Computed properties of Pt2CoPdNi4Si4 (I4mm)

This crystal was derived from PtPdNi2Si2 (P4mm) by replacing 50% of the Pd by Co in an ordered pattern.

We optimised the atoms and lattice with plane-wave r2SCAN in our DFT code, keeping the symmetry. For comparison we relaxed it with the hybrid HSE06 (our DFT code) and PBEsol (our DFT code).

Computing times, on virtual CPUs of a shared AMD EPYC server
Method | k-points | One run
r2SCAN (our DFT code) | 7×7×7 | 2.2 min on 1 CPU
PBEsol (our DFT code) | 7×7×7 | 70 s on 1 CPU
r2SCAN (our DFT code, second run) | 7×7×7 | 70 s on 1 CPU
HSE06 (our DFT code) | 7×7×7 | 2.7 min on 8 CPUs
One run is the wall time to compute the 12-atom cell from scratch, at fixed geometry with those k-points, plus any analysis of its bands, orbitals and charges, which differs between methods.

The properties listed below are for a state with no moment on Co or Ni. HSE06 tends to make a metal's bands too wide and its moments too large, so a GGA is often nearer to measurement. The density of states is a broadened average over interpolated bands, and can be 20% or more from the value at the Fermi level itself.

The crystal is tetragonal (I4mm). Its primitive cell in extended XYZ format, in Å:
12
Lattice="-3.4958 3.4958 0 -3.4958 -3.4958 0 3.4958 0 6.0022" pbc="T T T"
Si 0 0 4.43
Si -3.496 0 4.563
Si -1.748 -1.748 1.477
Si -1.748 1.748 1.477
Ni -5.236 0 0.013
Ni -1.756 0 0.013
Ni -3.496 -1.74 0.013
Ni -3.496 1.74 0.013
Co 0 0 2.154
Pd -3.496 0 2.198
Pt -1.748 -1.748 3.817
Pt -1.748 1.748 3.817

Property | r2SCAN | HSE06 | PBEsol
Formation energy (eV/atom) | −0.567 | −0.630 | −0.651
Volume per atom (Å³) | 12.23 | 12.10 | 12.12
Bulk modulus (GPa) | 222 | n/a | 227
Density of states within 0.4 eV of E_F (states/eV per atom) | 0.36 | 0.20 | 0.38
Shear modulus (GPa) | 76 | n/a | 73
Debye temperature from elasticity (K) | 395 | n/a | 387

It has no band gap in r2SCAN, and the states at the Fermi level are mainly Ni d and Co d. It has none in HSE06 either. VdW-DF2 in the program VASP disagrees on the volume per atom, giving 13.57 Å³.

At 0 K, PBEsol finds no imaginary vibration at the zone centre.